Relaxed structures: CoSi2

Biaxial strain was applied to CoSi2 in the (001) plane. Positive strain is tensile. The atoms and the rest of the lattice relaxed, so that the only stress is the imposed one.

CoSi2 (Fm-3m), relaxed in PW91 (Quantum ESPRESSO) (doubtful):
{"group": "Fm-3m", "cell": {"a": 5.362}, "sites": [["Co", "4a", 0, 0, 0], ["Si", "8c", 0.25, 0.25, 0.25]]}

CoSi2 (Fm-3m), -1.2% biaxial strain in the (001) plane, relaxed in PBE (VASP):
{"group": "I4/mmm", "cell": {"a": 3.743, "c": 5.446}, "sites": [["Co", "2a", 0, 0, 0], ["Si", "4d", 0, 0.5, 0.25]]}

CoSi2 (Fm-3m), -1.2% biaxial strain in the (001) plane, relaxed in PW91 (Quantum ESPRESSO) (doubtful):
{"group": "I4/mmm", "cell": {"a": 3.746, "c": 5.448}, "sites": [["Co", "2a", 0, 0, 0], ["Si", "4d", 0, 0.5, 0.25]]}

CoSi2 (Fm-3m), -1.2% biaxial strain in the (001) plane, relaxed in r2SCAN (VASP):
{"group": "I4/mmm", "cell": {"a": 3.712, "c": 5.399}, "sites": [["Co", "2a", 0, 0, 0], ["Si", "4d", 0, 0.5, 0.25]]}

CoSi2 (Fm-3m), +1.2% biaxial strain in the (001) plane, relaxed in PBE (VASP):
{"group": "I4/mmm", "cell": {"a": 3.834, "c": 5.279}, "sites": [["Co", "2a", 0, 0, 0], ["Si", "4d", 0, 0.5, 0.25]]}

CoSi2 (Fm-3m), +1.2% biaxial strain in the (001) plane, relaxed in PW91 (Quantum ESPRESSO) (doubtful):
{"group": "I4/mmm", "cell": {"a": 3.837, "c": 5.28}, "sites": [["Co", "2a", 0, 0, 0], ["Si", "4d", 0, 0.5, 0.25]]}

CoSi2 (Fm-3m), +1.2% biaxial strain in the (001) plane, relaxed in r2SCAN (VASP):
{"group": "I4/mmm", "cell": {"a": 3.803, "c": 5.237}, "sites": [["Co", "2a", 0, 0, 0], ["Si", "4d", 0, 0.5, 0.25]]}

CoSi2 (Fm-3m), +2.4% biaxial strain in the (001) plane, relaxed in PBE (VASP):
{"group": "I4/mmm", "cell": {"a": 3.88, "c": 5.209}, "sites": [["Co", "2a", 0, 0, 0], ["Si", "4d", 0, 0.5, 0.25]]}

CoSi2 (Fm-3m), +2.4% biaxial strain in the (001) plane, relaxed in PW91 (Quantum ESPRESSO) (doubtful):
{"group": "I4/mmm", "cell": {"a": 3.882, "c": 5.212}, "sites": [["Co", "2a", 0, 0, 0], ["Si", "4d", 0, 0.5, 0.25]]}

CoSi2 (Fm-3m), +2.4% biaxial strain in the (001) plane, relaxed in r2SCAN (VASP):
{"group": "I4/mmm", "cell": {"a": 3.848, "c": 5.171}, "sites": [["Co", "2a", 0, 0, 0], ["Si", "4d", 0, 0.5, 0.25]]}

CoSi2 (Fm-3m), +2.4% biaxial strain in the (001) plane, relaxed in PBEsol (CP2K):
{"group": "I4/mmm", "cell": {"a": 3.856, "c": 5.184}, "sites": [["Co", "2a", 0, 0, 0], ["Si", "4d", 0, 0.5, 0.25]]}

CoSi2 (Fm-3m), +2.4% biaxial strain in the (001) plane, other dimensions held, relaxed in PBE (VASP):
{"group": "I4/mmm", "cell": {"a": 3.88, "c": 5.358}, "sites": [["Co", "2a", 0, 0, 0], ["Si", "4d", 0, 0.5, 0.25]]}

CoSi2 (Fm-3m), +2.4% biaxial strain in the (001) plane, other dimensions held, relaxed in PW91 (Quantum ESPRESSO) (doubtful):
{"group": "I4/mmm", "cell": {"a": 3.882, "c": 5.362}, "sites": [["Co", "2a", 0, 0, 0], ["Si", "4d", 0, 0.5, 0.25]]}

CoSi2 (Fm-3m), +2.4% biaxial strain in the (001) plane, other dimensions held, relaxed in r2SCAN (VASP):
{"group": "I4/mmm", "cell": {"a": 3.848, "c": 5.314}, "sites": [["Co", "2a", 0, 0, 0], ["Si", "4d", 0, 0.5, 0.25]]}
